Crystal record: Nd3Pt2In3 (P-62m)

This crystal was modelled from Y3Pt2In3 (P-62m) by replacing Y by Nd.

VASP relaxed the cell in PBEsol, with PBE PAW potentials (In_d, Nd, Pt), a 500 eV cutoff, Gaussian smearing of 0.1 eV. That geometry also served for GAM (VASP). A copy was also relaxed with the machine-learned potential SevenNet-0.

Computing times, on virtual CPUs of a shared Intel Xeon server
Method | k-points | One run
PBEsol (VASP) | 6×6×10 | 4.2 min on 16 CPUs
GAM (VASP) | 6×6×10 | 32 min on 4 CPUs
SevenNet-0 | n/a | under 1 s on 1 CPU
One run is the wall time to compute the 8-atom cell from scratch, at fixed geometry with those k-points, plus any analysis of its bands, orbitals and charges, which differs between methods.

In a related crystal, the density of states at E_F still moved on a denser k-mesh. PBEsol: Without U the 4f levels lie too near the Fermi level. GAM: Without U the 4f levels lie too near the Fermi level. GAM is a nonseparable gradient functional of the Minnesota family, made for molecules, including those with transition metals. The density of states is a broadened average over interpolated bands, and can be 20% or more from the value at the Fermi level itself. The spins were started parallel, and another order may lie lower.

data_Nd3Pt2In3
_symmetry_space_group_name_H-M 'P-62m'
_symmetry_Int_Tables_number 189
_cell_length_a 7.68
_cell_length_b 7.68
_cell_length_c 3.753
_cell_angle_alpha 90
_cell_angle_beta 90
_cell_angle_gamma 120
loop_
_atom_site_label
_atom_site_fract_x
_atom_site_fract_y
_atom_site_fract_z
Nd1 0 0.4189 0
In1 0 0.7678 0.5
Pt1 0.3333 0.6667 0.5

At 0 K, SevenNet-0 finds a vibration that is very soft or unstable.

Property | Method and value
Formation energy (eV/atom) | PBEsol gives −0.806, SevenNet-0 gives −0.874
Spin moment per atom (μB) | PBEsol gives 1.27, GAM gives 1.44
Volume per atom (Å³) | PBEsol gives 23.96, SevenNet-0 gives 25.46
Bulk modulus (GPa) | SevenNet-0 gives 70
Density of states at E_F (states/eV per atom) | PBEsol gives 2.25, GAM gives 3.20

It has no band gap in PBEsol, and the states at the Fermi level are mainly Nd f.